Relaxed structures: Hf4C3N

One point defect at a time was put into Hf4C3N: C vacancy; N-on-C antisite; Hf vacancy (next to 6 C). The perfect cell has 32 atoms. Its lattice was held, and the atoms relaxed.

Hf4C3N (Pm-3m), relaxed in r2SCAN (VASP):
{"group": "Pm-3m", "cell": {"a": 4.603}, "sites": [["C", "3d", 0, 0, 0.5], ["Hf", "1a", 0, 0, 0], ["Hf", "3c", 0, 0.5, 0.5], ["N", "1b", 0.5, 0.5, 0.5]]}

A neutral C vacancy in Hf4C3N (Pm-3m), 32-atom cell, relaxed in r2SCAN (VASP):
{"group": "I4/mmm", "cell": {"a": 9.206, "c": 9.206}, "sites": [["C", "2a", 0, 0, 0], ["C", "4c", 0, 0.5, 0], ["C", "16n", 0, 0.2487, 0.2521], ["Hf", "4d", 0, 0.5, 0.25], ["Hf", "4e", 0, 0, 0.2417], ["Hf", "8f", 0.25, 0.25, 0.25], ["Hf", "8i", 0, 0.2495, 0], ["Hf", "8j", 0, 0.2595, 0.5], ["N", "8h", 0.2489, 0.2489, 0.5]]}

A neutral C vacancy in Hf4C3N (Pm-3m), 32-atom cell, relaxed in PBE (Quantum ESPRESSO):
{"group": "I4/mmm", "cell": {"a": 9.25, "c": 9.25}, "sites": [["C", "2a", 0, 0, 0], ["C", "4c", 0, 0.5, 0], ["C", "16n", 0, 0.2487, 0.252], ["Hf", "4d", 0, 0.5, 0.25], ["Hf", "4e", 0, 0, 0.2419], ["Hf", "8f", 0.25, 0.25, 0.25], ["Hf", "8i", 0, 0.2495, 0], ["Hf", "8j", 0, 0.2593, 0.5], ["N", "8h", 0.2489, 0.2489, 0.5]]}

A neutral N-on-C antisite in Hf4C3N (Pm-3m), 32-atom cell, relaxed in r2SCAN (VASP):
{"group": "I4/mmm", "cell": {"a": 9.206, "c": 9.206}, "sites": [["C", "2a", 0, 0, 0], ["C", "4c", 0, 0.5, 0], ["C", "16n", 0, 0.2493, 0.251], ["Hf", "4d", 0, 0.5, 0.25], ["Hf", "4e", 0, 0, 0.2494], ["Hf", "8f", 0.25, 0.25, 0.25], ["Hf", "8i", 0, 0.2496, 0], ["Hf", "8j", 0, 0.2522, 0.5], ["N", "2b", 0, 0, 0.5], ["N", "8h", 0.2489, 0.2489, 0.5]]}

A neutral N-on-C antisite in Hf4C3N (Pm-3m), 32-atom cell, relaxed in PBE (Quantum ESPRESSO):
{"group": "I4/mmm", "cell": {"a": 9.25, "c": 9.25}, "sites": [["C", "2a", 0, 0, 0], ["C", "4c", 0, 0.5, 0], ["C", "16n", 0, 0.2493, 0.2509], ["Hf", "4d", 0, 0.5, 0.25], ["Hf", "4e", 0, 0, 0.2494], ["Hf", "8f", 0.25, 0.25, 0.25], ["Hf", "8i", 0, 0.2496, 0], ["Hf", "8j", 0, 0.2521, 0.5], ["N", "2b", 0, 0, 0.5], ["N", "8h", 0.249, 0.249, 0.5]]}

A neutral Hf vacancy (next to 6 C) in Hf4C3N (Pm-3m), 32-atom cell, relaxed in r2SCAN (VASP):
{"group": "Im-3m", "cell": {"a": 9.206}, "sites": [["C", "12d", 0, 0.25, 0.5], ["C", "12e", 0, 0, 0.2582], ["Hf", "6b", 0, 0, 0.5], ["Hf", "24h", 0, 0.2473, 0.2473], ["N", "8c", 0.25, 0.25, 0.25]]}

A neutral Hf vacancy (next to 6 C) in Hf4C3N (Pm-3m), 32-atom cell, relaxed in PBE (Quantum ESPRESSO):
{"group": "Im-3m", "cell": {"a": 9.25}, "sites": [["C", "12d", 0, 0.25, 0.5], ["C", "12e", 0, 0, 0.2576], ["Hf", "6b", 0, 0, 0.5], ["Hf", "24h", 0, 0.2475, 0.2475], ["N", "8c", 0.25, 0.25, 0.25]]}
